Relaxed structures: Ga7AlTeSe7

A uniaxial stress strained Ga7AlTeSe7 along [1-100]. Positive strain is tensile. Indices refer to the conventional cell of the ordered crystal (P3m1). The atoms and the rest of the lattice relaxed, so that the only stress is the imposed one.

Ga7AlTeSe7 (P3m1), relaxed in rev-vdW-DF2 (VASP):
{"group": "P3m1", "cell": {"a": 3.829, "c": 32.389}, "sites": [["Al", "1b", "1/3", "2/3", 0.2881], ["Ga", "1a", 0, 0, 0.041], ["Ga", "1a", 0, 0, 0.4593], ["Ga", "1a", 0, 0, 0.535], ["Ga", "1a", 0, 0, 0.9653], ["Ga", "1b", "1/3", "2/3", 0.2109], ["Ga", "1c", "2/3", "1/3", 0.7184], ["Ga", "1c", "2/3", "1/3", 0.7938], ["Se", "1a", 0, 0, 0.1748], ["Se", "1a", 0, 0, 0.3229], ["Se", "1a", 0, 0, 0.8297], ["Se", "1b", "1/3", "2/3", 0.4234], ["Se", "1b", "1/3", "2/3", 0.571], ["Se", "1c", "2/3", "1/3", 0.0769], ["Se", "1c", "2/3", "1/3", 0.9294], ["Te", "1a", 0, 0, 0.6751]]}

Ga7AlTeSe7 (P3m1), -1% uniaxial strain along [1-100], relaxed in HSE06+D3 (VASP):
{"group": "Cm", "cell": {"a": 6.512, "b": 3.808, "c": 33.197, "beta": 90.01}, "sites": [["Al", "2a", 0.3332, 0, 0.2873], ["Ga", "2a", 0.0001, 0, 0.534], ["Ga", "2a", 0.1665, 0.5, 0.7193], ["Ga", "2a", 0.1676, 0.5, 0.7928], ["Ga", "2a", 0.3334, 0, 0.2122], ["Ga", "2a", 0.4995, 0.5, 0.966], ["Ga", "2a", 0.4996, 0.5, 0.0398], ["Ga", "2a", 0.4999, 0.5, 0.4602], ["Se", "2a", 0.0021, 0, 0.8272], ["Se", "2a", 0.165, 0.5, 0.9316], ["Se", "2a", 0.1651, 0.5, 0.0742], ["Se", "2a", 0.3345, 0, 0.4258], ["Se", "2a", 0.3346, 0, 0.5684], ["Se", "2a", 0.4986, 0.5, 0.3208], ["Se", "2a", 0.4989, 0.5, 0.1776], ["Te", "2a", 0.0015, 0, 0.6775]]}

Ga7AlTeSe7 (P3m1), -1% uniaxial strain along [1-100], relaxed in rev-vdW-DF2 (VASP):
{"group": "Cm", "cell": {"a": 6.566, "b": 3.839, "c": 32.458, "beta": 90.0}, "sites": [["Al", "2a", 0.3336, 0, 0.288], ["Ga", "2a", 0.0002, 0, 0.4594], ["Ga", "2a", 0.0003, 0, 0.5349], ["Ga", "2a", 0.1656, 0.5, 0.7185], ["Ga", "2a", 0.1669, 0.5, 0.7937], ["Ga", "2a", 0.3339, 0, 0.211], ["Ga", "2a", 0.4997, 0.5, 0.0409], ["Ga", "2a", 0.4998, 0.5, 0.9654], ["Se", "2a", 0.0014, 0, 0.8298], ["Se", "2a", 0.1651, 0.5, 0.0769], ["Se", "2a", 0.1652, 0.5, 0.9293], ["Se", "2a", 0.3348, 0, 0.4233], ["Se", "2a", 0.3348, 0, 0.571], ["Se", "2a", 0.499, 0.5, 0.323], ["Se", "2a", 0.4994, 0.5, 0.1748], ["Te", "2a", 0.0006, 0, 0.675]]}

Ga7AlTeSe7 (P3m1), -1% uniaxial strain along [1-100], relaxed in r2SCAN+D3(BJ) (VASP):
{"group": "Cm", "cell": {"a": 6.507, "b": 3.804, "c": 32.467, "beta": 90.0}, "sites": [["Al", "2a", 0.3329, 0, 0.7124], ["Ga", "2a", 0.0007, 0, 0.5402], ["Ga", "2a", 0.0009, 0, 0.4653], ["Ga", "2a", 0.1668, 0.5, 0.2811], ["Ga", "2a", 0.1676, 0.5, 0.2066], ["Ga", "2a", 0.3332, 0, 0.7888], ["Ga", "2a", 0.4988, 0.5, 0.0342], ["Ga", "2a", 0.499, 0.5, 0.9594], ["Se", "2a", 0.0021, 0, 0.1714], ["Se", "2a", 0.1642, 0.5, 0.0695], ["Se", "2a", 0.1644, 0.5, 0.9242], ["Se", "2a", 0.3353, 0, 0.5755], ["Se", "2a", 0.3354, 0, 0.4301], ["Se", "2a", 0.4983, 0.5, 0.6781], ["Se", "2a", 0.4987, 0.5, 0.8243], ["Te", "2a", 0.0017, 0, 0.3239]]}

Ga7AlTeSe7 (P3m1), -0.5% uniaxial strain along [1-100], relaxed in HSE06+D3 (VASP):
{"group": "Cm", "cell": {"a": 6.545, "b": 3.803, "c": 33.137, "beta": 90.0}, "sites": [["Al", "2a", 0.3333, 0, 0.7127], ["Ga", "2a", 0.0003, 0, 0.96], ["Ga", "2a", 0.0004, 0, 0.034], ["Ga", "2a", 0.1664, 0.5, 0.2807], ["Ga", "2a", 0.1671, 0.5, 0.207], ["Ga", "2a", 0.3334, 0, 0.788], ["Ga", "2a", 0.4994, 0.5, 0.4659], ["Ga", "2a", 0.4995, 0.5, 0.5398], ["Se", "2a", 0.0009, 0, 0.1727], ["Se", "2a", 0.1664, 0.5, 0.9257], ["Se", "2a", 0.1665, 0.5, 0.0683], ["Se", "2a", 0.3333, 0, 0.4315], ["Se", "2a", 0.3335, 0, 0.5742], ["Se", "2a", 0.4994, 0.5, 0.6793], ["Se", "2a", 0.4996, 0.5, 0.8226], ["Te", "2a", 0.0005, 0, 0.3225]]}

Ga7AlTeSe7 (P3m1), -0.5% uniaxial strain along [1-100], relaxed in rev-vdW-DF2 (VASP):
{"group": "Cm", "cell": {"a": 6.6, "b": 3.834, "c": 32.422, "beta": 90.0}, "sites": [["Al", "2a", 0.3335, 0, 0.288], ["Ga", "2a", 0.0001, 0, 0.4593], ["Ga", "2a", 0.0001, 0, 0.535], ["Ga", "2a", 0.1662, 0.5, 0.7185], ["Ga", "2a", 0.1668, 0.5, 0.7938], ["Ga", "2a", 0.3336, 0, 0.211], ["Ga", "2a", 0.4999, 0.5, 0.041], ["Ga", "2a", 0.4999, 0.5, 0.9653], ["Se", "2a", 0.0007, 0, 0.8298], ["Se", "2a", 0.1659, 0.5, 0.0769], ["Se", "2a", 0.1659, 0.5, 0.9293], ["Se", "2a", 0.334, 0, 0.4233], ["Se", "2a", 0.3341, 0, 0.571], ["Se", "2a", 0.4995, 0.5, 0.323], ["Se", "2a", 0.4997, 0.5, 0.1748], ["Te", "2a", 0.0003, 0, 0.6751]]}

Ga7AlTeSe7 (P3m1), -0.5% uniaxial strain along [1-100], relaxed in r2SCAN+D3(BJ) (VASP):
{"group": "Cm", "cell": {"a": 6.539, "b": 3.799, "c": 32.433, "beta": 90.0}, "sites": [["Al", "2a", 0.333, 0, 0.2877], ["Ga", "2a", 0.0005, 0, 0.4597], ["Ga", "2a", 0.0006, 0, 0.5347], ["Ga", "2a", 0.167, 0.5, 0.7188], ["Ga", "2a", 0.1675, 0.5, 0.7934], ["Ga", "2a", 0.3331, 0, 0.2112], ["Ga", "2a", 0.4991, 0.5, 0.9658], ["Ga", "2a", 0.4991, 0.5, 0.0408], ["Se", "2a", 0.0014, 0, 0.8286], ["Se", "2a", 0.1652, 0.5, 0.9306], ["Se", "2a", 0.1652, 0.5, 0.0759], ["Se", "2a", 0.3344, 0, 0.4245], ["Se", "2a", 0.3345, 0, 0.5698], ["Se", "2a", 0.499, 0.5, 0.3218], ["Se", "2a", 0.4992, 0.5, 0.1757], ["Te", "2a", 0.0011, 0, 0.6761]]}

Ga7AlTeSe7 (P3m1), +0.5% uniaxial strain along [1-100], relaxed in HSE06+D3 (VASP):
{"group": "Cm", "cell": {"a": 6.611, "b": 3.795, "c": 33.094, "beta": 90.02}, "sites": [["Al", "2a", 0.1667, 0.5, 0.2871], ["Ga", "2a", 0.002, 0, 0.4601], ["Ga", "2a", 0.0021, 0, 0.5342], ["Ga", "2a", 0.1665, 0.5, 0.2117], ["Ga", "2a", 0.3333, 0, 0.7194], ["Ga", "2a", 0.3339, 0, 0.7932], ["Ga", "2a", 0.4976, 0.5, 0.966], ["Ga", "2a", 0.4978, 0.5, 0.0401], ["Se", "2a", 0.001, 0, 0.8274], ["Se", "2a", 0.1691, 0.5, 0.4259], ["Se", "2a", 0.1694, 0.5, 0.5684], ["Se", "2a", 0.3304, 0, 0.9318], ["Se", "2a", 0.3306, 0, 0.0742], ["Se", "2a", 0.4993, 0.5, 0.1773], ["Se", "2a", 0.4995, 0.5, 0.3204], ["Te", "2a", 0.0007, 0, 0.6778]]}

Ga7AlTeSe7 (P3m1), +0.5% uniaxial strain along [1-100], relaxed in rev-vdW-DF2 (VASP):
{"group": "Cm", "cell": {"a": 6.666, "b": 3.825, "c": 32.351, "beta": 90.0}, "sites": [["Al", "2a", 0.1669, 0.5, 0.2881], ["Ga", "2a", 0.0002, 0, 0.4593], ["Ga", "2a", 0.0002, 0, 0.5351], ["Ga", "2a", 0.167, 0.5, 0.2108], ["Ga", "2a", 0.3327, 0, 0.7184], ["Ga", "2a", 0.3333, 0, 0.7939], ["Ga", "2a", 0.4998, 0.5, 0.0411], ["Ga", "2a", 0.4998, 0.5, 0.9653], ["Se", "2a", 0.0005, 0, 0.8297], ["Se", "2a", 0.1674, 0.5, 0.4234], ["Se", "2a", 0.1674, 0.5, 0.571], ["Se", "2a", 0.3325, 0, 0.0769], ["Se", "2a", 0.3326, 0, 0.9294], ["Se", "2a", 0.4996, 0.5, 0.3229], ["Se", "2a", 0.4998, 0.5, 0.1747], ["Te", "2a", 0.0002, 0, 0.6751]]}

Ga7AlTeSe7 (P3m1), +0.5% uniaxial strain along [1-100], relaxed in r2SCAN+D3(BJ) (VASP):
{"group": "Cm", "cell": {"a": 6.605, "b": 3.79, "c": 32.36, "beta": 90.0}, "sites": [["Al", "2a", 0.1662, 0.5, 0.7122], ["Ga", "2a", 0.0022, 0, 0.4652], ["Ga", "2a", 0.0023, 0, 0.5404], ["Ga", "2a", 0.1656, 0.5, 0.7889], ["Ga", "2a", 0.3341, 0, 0.2813], ["Ga", "2a", 0.3346, 0, 0.2065], ["Ga", "2a", 0.4974, 0.5, 0.9592], ["Ga", "2a", 0.4975, 0.5, 0.0344], ["Se", "2a", 0.0018, 0, 0.1714], ["Se", "2a", 0.1694, 0.5, 0.4301], ["Se", "2a", 0.1695, 0.5, 0.5754], ["Se", "2a", 0.3302, 0, 0.9242], ["Se", "2a", 0.3303, 0, 0.0695], ["Se", "2a", 0.4984, 0.5, 0.8242], ["Se", "2a", 0.4989, 0.5, 0.6781], ["Te", "2a", 0.0016, 0, 0.3239]]}

Ga7AlTeSe7 (P3m1), +1% uniaxial strain along [1-100], relaxed in HSE06+D3 (VASP):
{"group": "Cm", "cell": {"a": 6.644, "b": 3.791, "c": 33.072, "beta": 90.02}, "sites": [["Al", "2a", 0.1668, 0.5, 0.2871], ["Ga", "2a", 0.0025, 0, 0.4601], ["Ga", "2a", 0.0026, 0, 0.5342], ["Ga", "2a", 0.1665, 0.5, 0.2116], ["Ga", "2a", 0.3331, 0, 0.7194], ["Ga", "2a", 0.3344, 0, 0.7932], ["Ga", "2a", 0.4969, 0.5, 0.966], ["Ga", "2a", 0.4971, 0.5, 0.0401], ["Se", "2a", 0.0021, 0, 0.8273], ["Se", "2a", 0.1701, 0.5, 0.4259], ["Se", "2a", 0.1703, 0.5, 0.5683], ["Se", "2a", 0.3292, 0, 0.9319], ["Se", "2a", 0.3294, 0, 0.0742], ["Se", "2a", 0.4988, 0.5, 0.1773], ["Se", "2a", 0.499, 0.5, 0.3203], ["Te", "2a", 0.0012, 0, 0.6778]]}

Ga7AlTeSe7 (P3m1), +1% uniaxial strain along [1-100], relaxed in rev-vdW-DF2 (VASP):
{"group": "Cm", "cell": {"a": 6.699, "b": 3.821, "c": 32.32, "beta": 90.0}, "sites": [["Al", "2a", 0.1671, 0.5, 0.2881], ["Ga", "2a", 0.0003, 0, 0.4592], ["Ga", "2a", 0.0003, 0, 0.5351], ["Ga", "2a", 0.1675, 0.5, 0.2108], ["Ga", "2a", 0.3321, 0, 0.7183], ["Ga", "2a", 0.3333, 0, 0.7939], ["Ga", "2a", 0.4996, 0.5, 0.0412], ["Ga", "2a", 0.4997, 0.5, 0.9653], ["Se", "2a", 0.001, 0, 0.8297], ["Se", "2a", 0.1681, 0.5, 0.4234], ["Se", "2a", 0.1681, 0.5, 0.5709], ["Se", "2a", 0.3318, 0, 0.0769], ["Se", "2a", 0.3319, 0, 0.9295], ["Se", "2a", 0.4993, 0.5, 0.3228], ["Se", "2a", 0.4998, 0.5, 0.1747], ["Te", "2a", 0.0003, 0, 0.6751]]}

Ga7AlTeSe7 (P3m1), +1% uniaxial strain along [1-100], relaxed in r2SCAN+D3(BJ) (VASP):
{"group": "Cm", "cell": {"a": 6.638, "b": 3.785, "c": 32.322, "beta": 90.0}, "sites": [["Al", "2a", 0.1658, 0.5, 0.7121], ["Ga", "2a", 0.0025, 0, 0.5404], ["Ga", "2a", 0.0025, 0, 0.4651], ["Ga", "2a", 0.1648, 0.5, 0.7889], ["Ga", "2a", 0.3346, 0, 0.2813], ["Ga", "2a", 0.3351, 0, 0.2065], ["Ga", "2a", 0.4971, 0.5, 0.9592], ["Ga", "2a", 0.4974, 0.5, 0.0345], ["Se", "2a", 0.0028, 0, 0.1714], ["Se", "2a", 0.1703, 0.5, 0.5754], ["Se", "2a", 0.1703, 0.5, 0.4302], ["Se", "2a", 0.3293, 0, 0.9242], ["Se", "2a", 0.3296, 0, 0.0695], ["Se", "2a", 0.4972, 0.5, 0.8242], ["Se", "2a", 0.4979, 0.5, 0.6782], ["Te", "2a", 0.0028, 0, 0.3239]]}

Ga7AlTeSe7 (P3m1), +1% uniaxial strain along [1-100], other dimensions held, relaxed in HSE06+D3 (VASP):
{"group": "Cm", "cell": {"a": 6.644, "b": 3.798, "c": 33.093, "beta": 90.0}, "sites": [["Al", "2a", 0.1666, 0.5, 0.7125], ["Ga", "2a", 0.0006, 0, 0.4659], ["Ga", "2a", 0.0007, 0, 0.54], ["Ga", "2a", 0.1664, 0.5, 0.7879], ["Ga", "2a", 0.3339, 0, 0.2808], ["Ga", "2a", 0.3342, 0, 0.207], ["Ga", "2a", 0.4987, 0.5, 0.0341], ["Ga", "2a", 0.4987, 0.5, 0.96], ["Se", "2a", 0.0018, 0, 0.1729], ["Se", "2a", 0.1682, 0.5, 0.4319], ["Se", "2a", 0.1682, 0.5, 0.5741], ["Se", "2a", 0.3311, 0, 0.0682], ["Se", "2a", 0.3312, 0, 0.926], ["Se", "2a", 0.499, 0.5, 0.8222], ["Se", "2a", 0.499, 0.5, 0.6794], ["Te", "2a", 0.0018, 0, 0.3222]]}

Ga7AlTeSe7 (P3m1), +1% uniaxial strain along [1-100], other dimensions held, relaxed in rev-vdW-DF2 (VASP):
{"group": "Cm", "cell": {"a": 6.699, "b": 3.829, "c": 32.39, "beta": 90.0}, "sites": [["Al", "2a", 0.167, 0.5, 0.712], ["Ga", "2a", 0.0003, 0, 0.4649], ["Ga", "2a", 0.0003, 0, 0.5407], ["Ga", "2a", 0.1674, 0.5, 0.7891], ["Ga", "2a", 0.3323, 0, 0.2816], ["Ga", "2a", 0.3333, 0, 0.2061], ["Ga", "2a", 0.4996, 0.5, 0.9589], ["Ga", "2a", 0.4996, 0.5, 0.0347], ["Se", "2a", 0.0008, 0, 0.1705], ["Se", "2a", 0.1679, 0.5, 0.5764], ["Se", "2a", 0.1679, 0.5, 0.4292], ["Se", "2a", 0.332, 0, 0.9233], ["Se", "2a", 0.332, 0, 0.0704], ["Se", "2a", 0.4994, 0.5, 0.6774], ["Se", "2a", 0.4999, 0.5, 0.8251], ["Te", "2a", 0.0002, 0, 0.3247]]}

Ga7AlTeSe7 (P3m1), +1% uniaxial strain along [1-100], other dimensions held, relaxed in r2SCAN+D3(BJ) (VASP):
{"group": "Cm", "cell": {"a": 6.638, "b": 3.795, "c": 32.419, "beta": 90.0}, "sites": [["Al", "2a", 0.1655, 0.5, 0.7121], ["Ga", "2a", 0.0024, 0, 0.5403], ["Ga", "2a", 0.0026, 0, 0.4652], ["Ga", "2a", 0.1646, 0.5, 0.7887], ["Ga", "2a", 0.335, 0, 0.2065], ["Ga", "2a", 0.335, 0, 0.2813], ["Ga", "2a", 0.4973, 0.5, 0.9594], ["Ga", "2a", 0.4974, 0.5, 0.0345], ["Se", "2a", 0.0025, 0, 0.1717], ["Se", "2a", 0.17, 0.5, 0.5752], ["Se", "2a", 0.1702, 0.5, 0.4304], ["Se", "2a", 0.3297, 0, 0.9246], ["Se", "2a", 0.3299, 0, 0.0694], ["Se", "2a", 0.4973, 0.5, 0.8238], ["Se", "2a", 0.4978, 0.5, 0.6783], ["Te", "2a", 0.0029, 0, 0.3236]]}
